Computed properties of Nb3MoS2Se6 (P3m1)

Nb3MoS2Se6 was derived from W3MoS2Se6 (P3m1; itself made from WSe2 by substitution) by replacing W by Nb.

Method
The geometry is from rev-vdW-DF2 (VASP, 450 eV cutoff) under symmetry constraints.

Computing times, on virtual CPUs of a shared server
Method | k-points | One run
rev-vdW-DF2 (VASP) | 10×10×1 | not given
rSCAN (GPAW) | 10×10×1 | 11 min on 6 CPUs
One run is the wall time to compute the 12-atom cell from scratch, at fixed geometry with those k-points, plus any analysis of its bands, orbitals and charges, which differs between methods.

The density of states is a broadened average over interpolated bands, and can be 20% or more from the value at the Fermi level itself. The orbitals' densities at the program's own Fermi level add up to more than the rev-vdW-DF2 density of states. Two such values in three are over 10% too low, and some by half. The formation energy's elemental references include the S8 molecule.

Structure
The crystal is trigonal (P3m1). Its primitive cell in fractional coordinates:
a, b, c = 3.377, 3.377, 25.483 Å; α, β, γ = 90°, 90°, 120°
S 0.3333 0.6667 0.9375
S 0.6667 0.3333 0.5639
Se 0.3333 0.6667 0.4448
Se 0.6667 0.3333 0.1897
Se 0.3333 0.6667 0.3106
Se 0.6667 0.3333 0.0555
Se 0.6667 0.3333 0.6876
Se 0.3333 0.6667 0.8099
Mo 0.3333 0.6667 0.6221
Nb 0.6667 0.3333 0.3778
Nb 0.3333 0.6667 0.1226
Nb 0.6667 0.3333 0.878

Properties
Property | rev-vdW-DF2
Formation energy (eV/atom) | −0.891
Volume per atom (Å³) | 20.97
Density of states within 0.4 eV of E_F (states/eV per atom) | 0.56

It has no band gap in rev-vdW-DF2, and the states at the Fermi level are mainly Nb d and Se p. The tight-binding model GFN1-xTB disagrees on the volume per atom, giving 17.67 Å³.